Relaxed structures: Ca10MgCd

In Ca10MgCd, every Ca atom was replaced by Sr, Ba, La or Eu. Each began in the structure of Ca10MgCd, and the atoms and the lattice relaxed within its symmetry.

Ca10MgCd (I4/mmm), relaxed in PBEsol (our DFT code):
{"group": "I4/mmm", "cell": {"a": 5.517, "c": 28.847}, "sites": [["Ca", "4d", 0, 0.5, 0.25], ["Ca", "4e", 0, 0, 0.1566], ["Ca", "4e", 0, 0, 0.3427], ["Ca", "8g", 0, 0.5, 0.0638], ["Cd", "2b", 0, 0, 0.5], ["Mg", "2a", 0, 0, 0]]}

Ca10MgCd (I4/mmm), relaxed in LDA (CP2K):
{"group": "I4/mmm", "cell": {"a": 5.472, "c": 28.775}, "sites": [["Ca", "4d", 0, 0.5, 0.25], ["Ca", "4e", 0, 0, 0.1563], ["Ca", "4e", 0, 0, 0.3431], ["Ca", "8g", 0, 0.5, 0.0634], ["Cd", "2b", 0, 0, 0.5], ["Mg", "2a", 0, 0, 0]]}

Sr10MgCd (I4/mmm), relaxed in r2SCAN (our DFT code):
{"group": "I4/mmm", "cell": {"a": 6.008, "c": 32.767}, "sites": [["Cd", "2b", 0, 0, 0.5], ["Mg", "2a", 0, 0, 0], ["Sr", "4d", 0, 0.5, 0.25], ["Sr", "4e", 0, 0, 0.1545], ["Sr", "4e", 0, 0, 0.3446], ["Sr", "8g", 0, 0.5, 0.0594]]}

Sr10MgCd (I4/mmm), relaxed in HSE06 (our DFT code):
{"group": "I4/mmm", "cell": {"a": 6.069, "c": 32.467}, "sites": [["Cd", "2b", 0, 0, 0.5], ["Mg", "2a", 0, 0, 0], ["Sr", "4d", 0, 0.5, 0.25], ["Sr", "4e", 0, 0, 0.1548], ["Sr", "4e", 0, 0, 0.3445], ["Sr", "8g", 0, 0.5, 0.0602]]}

Ba10MgCd (I4/mmm), relaxed in r2SCAN (our DFT code):
{"group": "I4/mmm", "cell": {"a": 6.203, "c": 35.999}, "sites": [["Ba", "4d", 0, 0.5, 0.25], ["Ba", "4e", 0, 0, 0.1531], ["Ba", "4e", 0, 0, 0.346], ["Ba", "8g", 0, 0.5, 0.0561], ["Cd", "2b", 0, 0, 0.5], ["Mg", "2a", 0, 0, 0]]}

Ba10MgCd (I4/mmm), relaxed in HSE06 (our DFT code):
{"group": "I4/mmm", "cell": {"a": 6.298, "c": 35.566}, "sites": [["Ba", "4d", 0, 0.5, 0.25], ["Ba", "4e", 0, 0, 0.1535], ["Ba", "4e", 0, 0, 0.3459], ["Ba", "8g", 0, 0.5, 0.0568], ["Cd", "2b", 0, 0, 0.5], ["Mg", "2a", 0, 0, 0]]}

La10MgCd (I4/mmm), relaxed in r2SCAN (our DFT code):
{"group": "I4/mmm", "cell": {"a": 5.401, "c": 28.772}, "sites": [["Cd", "2b", 0, 0, 0.5], ["La", "4d", 0, 0.5, 0.25], ["La", "4e", 0, 0, 0.1576], ["La", "4e", 0, 0, 0.3387], ["La", "8g", 0, 0.5, 0.0734], ["Mg", "2a", 0, 0, 0]]}

La10MgCd (I4/mmm), relaxed in HSE06 (our DFT code):
{"group": "I4/mmm", "cell": {"a": 5.438, "c": 29.398}, "sites": [["Cd", "2b", 0, 0, 0.5], ["La", "4d", 0, 0.5, 0.25], ["La", "4e", 0, 0, 0.1582], ["La", "4e", 0, 0, 0.3391], ["La", "8g", 0, 0.5, 0.0717], ["Mg", "2a", 0, 0, 0]]}

La10MgCd (I4/mmm), relaxed in LDA (CP2K):
{"group": "I4/mmm", "cell": {"a": 5.275, "c": 28.444}, "sites": [["Cd", "2b", 0, 0, 0.5], ["La", "4d", 0, 0.5, 0.25], ["La", "4e", 0, 0, 0.16], ["La", "4e", 0, 0, 0.3394], ["La", "8g", 0, 0.5, 0.0729], ["Mg", "2a", 0, 0, 0]]}

Eu10MgCd (I4/mmm), spin-polarized, relaxed in r2SCAN (our DFT code):
{"group": "I4/mmm", "cell": {"a": 5.566, "c": 29.901}, "sites": [["Cd", "2b", 0, 0, 0.5], ["Eu", "4d", 0, 0.5, 0.25], ["Eu", "4e", 0, 0, 0.1567], ["Eu", "4e", 0, 0, 0.3425], ["Eu", "8g", 0, 0.5, 0.0662], ["Mg", "2a", 0, 0, 0]]}

Sr10MgCd (I4/mmm), held on the lattice of Ca10MgCd, relaxed in PBEsol (our DFT code):
{"group": "I4/mmm", "cell": {"a": 5.517, "c": 28.846}, "sites": [["Cd", "2b", 0, 0, 0.5], ["Mg", "2a", 0, 0, 0], ["Sr", "4d", 0, 0.5, 0.25], ["Sr", "4e", 0, 0, 0.1567], ["Sr", "4e", 0, 0, 0.3429], ["Sr", "8g", 0, 0.5, 0.0633]]}

Sr10MgCd (I4/mmm), held on the lattice of Ca10MgCd, relaxed in r2SCAN (our DFT code):
{"group": "I4/mmm", "cell": {"a": 5.599, "c": 29.546}, "sites": [["Cd", "2b", 0, 0, 0.5], ["Mg", "2a", 0, 0, 0], ["Sr", "4d", 0, 0.5, 0.25], ["Sr", "4e", 0, 0, 0.1562], ["Sr", "4e", 0, 0, 0.3434], ["Sr", "8g", 0, 0.5, 0.0622]]}

Sr10MgCd (I4/mmm), held on the lattice of Ca10MgCd, relaxed in HSE06 (our DFT code):
{"group": "I4/mmm", "cell": {"a": 5.642, "c": 29.595}, "sites": [["Cd", "2b", 0, 0, 0.5], ["Mg", "2a", 0, 0, 0], ["Sr", "4d", 0, 0.5, 0.25], ["Sr", "4e", 0, 0, 0.1561], ["Sr", "4e", 0, 0, 0.3435], ["Sr", "8g", 0, 0.5, 0.0623]]}
